Relaxed structures: BaCa2Pb3S6

In BaCa2Pb3S6, every Ca atom was replaced by Mg, Zn, Sr or Cd. Each began in the structure of BaCa2Pb3S6, and the atoms and the lattice relaxed within its symmetry.

BaCa2Pb3S6 (C2/m), relaxed in r2SCAN+SOC:
{"group": "C2/m", "cell": {"a": 7.337, "b": 12.648, "c": 7.312, "beta": 109.36}, "sites": [["Ba", "2a", 0, 0, 0], ["Ca", "4g", 0, 0.335, 0], ["Pb", "2d", 0, 0.5, 0.5], ["Pb", "4h", 0, 0.1681, 0.5], ["S", "4i", 0.2223, 0.5, 0.2347], ["S", "8j", 0.2412, 0.3225, 0.7542]]}

BaMg2Pb3S6 (C2/m), relaxed in PBEsol:
{"group": "C2/m", "cell": {"a": 7.112, "b": 12.071, "c": 7.095, "beta": 109.22}, "sites": [["Ba", "2a", 0, 0, 0], ["Mg", "4g", 0, 0.3371, 0], ["Pb", "2d", 0, 0.5, 0.5], ["Pb", "4h", 0, 0.1625, 0.5], ["S", "4i", 0.2017, 0.5, 0.2155], ["S", "8j", 0.2409, 0.3155, 0.7654]]}

BaMg2Pb3S6 (C2/m), relaxed in r2SCAN+SOC:
{"group": "C2/m", "cell": {"a": 7.196, "b": 12.191, "c": 7.156, "beta": 109.01}, "sites": [["Ba", "2a", 0, 0, 0], ["Mg", "4g", 0, 0.3398, 0], ["Pb", "2d", 0, 0.5, 0.5], ["Pb", "4h", 0, 0.1653, 0.5], ["S", "4i", 0.1987, 0.5, 0.2135], ["S", "8j", 0.2393, 0.3145, 0.7658]]}

BaZn2Pb3S6 (C2/m), unstable to distortion according to a learned potential, relaxed in PBEsol:
{"group": "C2/m", "cell": {"a": 7.105, "b": 11.715, "c": 7.079, "beta": 109.12}, "sites": [["Ba", "2a", 0, 0, 0], ["Pb", "2d", 0, 0.5, 0.5], ["Pb", "4h", 0, 0.1601, 0.5], ["S", "4i", 0.1887, 0.5, 0.2047], ["S", "8j", 0.2446, 0.3109, 0.7669], ["Zn", "4g", 0, 0.3421, 0]]}

BaZn2Pb3S6 (C2/m), unstable to distortion according to a learned potential, relaxed in r2SCAN+SOC:
{"group": "C2/m", "cell": {"a": 7.357, "b": 12.442, "c": 6.959, "beta": 104.84}, "sites": [["Ba", "2a", 0, 0, 0], ["Pb", "2d", 0, 0.5, 0.5], ["Pb", "4h", 0, 0.1834, 0.5], ["S", "4i", 0.2032, 0.5, 0.2112], ["S", "8j", 0.2025, 0.3249, 0.7663], ["Zn", "4g", 0, 0.3757, 0]]}

BaSr2Pb3S6 (C2/m), relaxed in PBEsol:
{"group": "C2/m", "cell": {"a": 7.366, "b": 12.746, "c": 7.353, "beta": 109.48}, "sites": [["Ba", "2a", 0, 0, 0], ["Pb", "2d", 0, 0.5, 0.5], ["Pb", "4h", 0, 0.1672, 0.5], ["S", "4i", 0.2391, 0.5, 0.2487], ["S", "8j", 0.2439, 0.3282, 0.7468], ["Sr", "4g", 0, 0.3336, 0]]}

BaSr2Pb3S6 (C2/m), relaxed in r2SCAN+SOC:
{"group": "C2/m", "cell": {"a": 7.465, "b": 12.918, "c": 7.429, "beta": 109.52}, "sites": [["Ba", "2a", 0, 0, 0], ["Pb", "2d", 0, 0.5, 0.5], ["Pb", "4h", 0, 0.1686, 0.5], ["S", "4i", 0.2377, 0.5, 0.2483], ["S", "8j", 0.2432, 0.3276, 0.7463], ["Sr", "4g", 0, 0.334, 0]]}

BaCd2Pb3S6 (C2/m), unstable to distortion according to a learned potential, relaxed in PBEsol:
{"group": "C2/m", "cell": {"a": 7.168, "b": 12.175, "c": 7.179, "beta": 109.59}, "sites": [["Ba", "2a", 0, 0, 0], ["Cd", "4g", 0, 0.3356, 0], ["Pb", "2d", 0, 0.5, 0.5], ["Pb", "4h", 0, 0.1638, 0.5], ["S", "4i", 0.2093, 0.5, 0.224], ["S", "8j", 0.2431, 0.3182, 0.7574]]}

BaCd2Pb3S6 (C2/m), unstable to distortion according to a learned potential, relaxed in r2SCAN+SOC:
{"group": "C2/m", "cell": {"a": 7.265, "b": 12.335, "c": 7.25, "beta": 109.52}, "sites": [["Ba", "2a", 0, 0, 0], ["Cd", "4g", 0, 0.3375, 0], ["Pb", "2d", 0, 0.5, 0.5], ["Pb", "4h", 0, 0.1668, 0.5], ["S", "4i", 0.2078, 0.5, 0.2232], ["S", "8j", 0.2424, 0.3176, 0.7572]]}

BaSr2Pb3S6 (C2/m), held on the lattice of BaCa2Pb3S6, relaxed in r2SCAN:
{"group": "C2/m", "cell": {"a": 7.336, "b": 12.648, "c": 7.319, "beta": 109.37}, "sites": [["Ba", "2a", 0, 0, 0], ["Pb", "2d", 0, 0.5, 0.5], ["Pb", "4h", 0, 0.1666, 0.5], ["S", "4i", 0.238, 0.5, 0.2485], ["S", "8j", 0.2432, 0.3277, 0.7462], ["Sr", "4g", 0, 0.3334, 0]]}

BaSr2Pb3S6 (C2/m), held on the lattice of BaCa2Pb3S6, relaxed in PBEsol:
{"group": "C2/m", "cell": {"a": 7.242, "b": 12.486, "c": 7.24, "beta": 109.38}, "sites": [["Ba", "2a", 0, 0, 0], ["Pb", "2d", 0, 0.5, 0.5], ["Pb", "4h", 0, 0.1659, 0.5], ["S", "4i", 0.2385, 0.5, 0.248], ["S", "8j", 0.2437, 0.3281, 0.7468], ["Sr", "4g", 0, 0.3332, 0]]}

BaSr2Pb3S6 (C2/m), held on the lattice of BaCa2Pb3S6, relaxed in r2SCAN+SOC:
{"group": "C2/m", "cell": {"a": 7.337, "b": 12.648, "c": 7.312, "beta": 109.36}, "sites": [["Ba", "2a", 0, 0, 0], ["Pb", "2d", 0, 0.5, 0.5], ["Pb", "4h", 0, 0.1668, 0.5], ["S", "4i", 0.2376, 0.5, 0.2482], ["S", "8j", 0.243, 0.3276, 0.7461], ["Sr", "4g", 0, 0.3334, 0]]}
